Computed properties of Ti4Ru4C3N (I4mm)

Ti4Ru4C3N was built from TiCrN (P4/nmm) by replacing 75% of the N by C in an ordered pattern, then replacing Cr by Ru.

Our DFT code relaxed the cell in r2SCAN, with our DFT code's soft PAW datasets, plane waves to 500 eV, Gaussian smearing of 0.1 eV. A copy was also relaxed with the hybrid HSE06 (our DFT code) and PBEsol (our DFT code).

Computing times, on virtual CPUs of a shared AMD EPYC server
Method | k-points | One run
r2SCAN (our DFT code) | 7×7×7 | 57 s on 1 CPU
PBEsol (our DFT code) | 7×7×7 | 36 s on 1 CPU
rSCAN (VASP) | 7×7×7 | not given
HSE06 (our DFT code) | 7×7×7 | 67 s on 8 CPUs
HISS (our DFT code) | 7×7×7 | 61 s on 8 CPUs
PBEsol+DMFT (w2dynamics) | 8×8×8 | not given
One run is the wall time to compute the 12-atom cell from scratch, at fixed geometry with those k-points, plus any analysis of its bands, orbitals and charges, which differs between methods. DMFT's k-points and times are for primitive cells, which can have fewer atoms, and one run covers its bands and all the iterations of its loop.

The formation energy's elemental references include diamond-cubic C. HSE06 tends to make a metal's bands too wide and its moments too large, so a GGA is often nearer to measurement. The density of states is a broadened average over interpolated bands, and can be 20% or more from the value at the Fermi level itself.

The crystal is tetragonal (I4mm). Its primitive cell in POSCAR format:
Ti4Ru4C3N
1.0
-2.9812 2.9812 0
-2.9812 -2.9812 0
2.9812 0 7.6778
C N Ti Ru
3 1 4 4
Direct
0.9314 0.9314 0.3628
0.4314 0.4314 0.3628
0.5696 0.0696 0.6392
0.0672 0.5672 0.6343
0.069 0.069 0.638
0.569 0.569 0.638
0.4305 0.9305 0.3611
0.9308 0.4308 0.3615
0.8006 0.8006 0.1012
0.3006 0.3006 0.1012
0.7 0.2 0.8999
0.1999 0.6999 0.8999

Property | Method and value
Formation energy (eV/atom) | r2SCAN gives −0.764, HSE06 gives −0.752, PBEsol gives −0.716
Volume per atom (Å³) | r2SCAN gives 11.37, HSE06 gives 11.15, PBEsol gives 11.16
Bulk modulus (GPa) | PBEsol gives 279
Density of states within 0.4 eV of E_F (states/eV per atom) | r2SCAN gives 0.52, HSE06 gives 0.41, PBEsol gives 0.53
Shear modulus (GPa) | PBEsol gives 171

It has no band gap in r2SCAN, and the states at the Fermi level are mainly Ru d and Ti d. It has none in HSE06 or HISS either. Dynamical mean-field theory (PBEsol+DMFT in w2dynamics; U = 4.8 eV and J = 0.62 eV on Ru d; U = 4.6 eV and J = 0.57 eV on Ti d; a static U of 6 eV on N p) describes the paramagnet at 600 K. Such results depend on U and J, and some true Mott insulators stay metals. The paramagnet is a Fermi liquid. It has a mass enhancement of 1.2 and no large unscreened d moment.

At 0 K, r2SCAN finds no imaginary vibration at the zone centre.